Computed properties of K5AuCl4 (C2/m)

The starting structure is a calculated one from the Alexandria database (agm006102342).

Method
HSE06: hybrid DFT (VASP), gave the structure
r2SCAN: meta-GGA DFT (VASP), relaxed for itself
PET-OMAD-S+D3(BJ): machine-learned potential, relaxed for itself
revTPSS: meta-GGA DFT (VASP), at the HSE06 geometry

Computing times, on virtual CPUs of a shared Intel Xeon server
Method | k-points | One run
HSE06 (VASP) | 3×3×3 | 6.7 min on 12 CPUs
r2SCAN (VASP) | 6×6×6 | 2.7 min on 6 CPUs
revTPSS (VASP) | 6×6×6 | 12 min on 2 CPUs
r2SCAN-L (VASP) | 6×6×6 | 42 min on 2 CPUs
HSE03 (VASP) | 3×3×3 | 2.8 min on 16 CPUs
PET-OMAD-S+D3(BJ) | n/a | under 1 s on 1 CPU
One run is the wall time to compute the 10-atom cell from scratch, at fixed geometry with those k-points, plus any analysis of its bands, orbitals and charges, which differs between methods. Semilocal runs correct the energies, forces and stresses of HSE06 (VASP) for a coarse k-mesh, and a single run's time leaves them out.

The HSE06 k-mesh is coarse, which can put its gap about 0.1 eV off.

Properties
Property | Method and value
Band gap (eV) | HSE06 gives 3.94, r2SCAN gives 3.77, revTPSS gives 3.48
Formation energy (eV/atom) | HSE06 gives −1.678, r2SCAN gives −1.820, PET-OMAD-S+D3(BJ) gives −1.659
Volume per atom (Å³) | HSE06 gives 33.48, r2SCAN gives 32.24, PET-OMAD-S+D3(BJ) gives 29.63
Bulk modulus (GPa) | PET-OMAD-S+D3(BJ) gives 22
Harmonic-mean electron mass (m_e) | r2SCAN gives 0.852, revTPSS gives 0.848
Harmonic-mean hole mass (m_e) | r2SCAN gives 2.14, revTPSS gives 2.05

In HSE06 the gap is direct.

Stability
At 0 K, PET-OMAD-S+D3(BJ) finds no imaginary vibration in a supercell of 80 atoms.

Structure
The crystal is monoclinic (C2/m). Its primitive cell in fractional coordinates:
a, b, c = 4.531, 7.914, 10.209 Å; α, β, γ = 75.26°, 102.82°, 106.64°
Cl 0.7983 0.8919 0.7046
Cl 0.2017 0.1081 0.2954
Cl 0.5982 0.2951 0.9013
Cl 0.4018 0.7049 0.0987
K 0 0 0
K 0.7965 0.4029 0.1902
K 0.2035 0.5971 0.8098
K 0.6074 0.8229 0.3919
K 0.3926 0.1771 0.6081
Au 0 0.5 0.5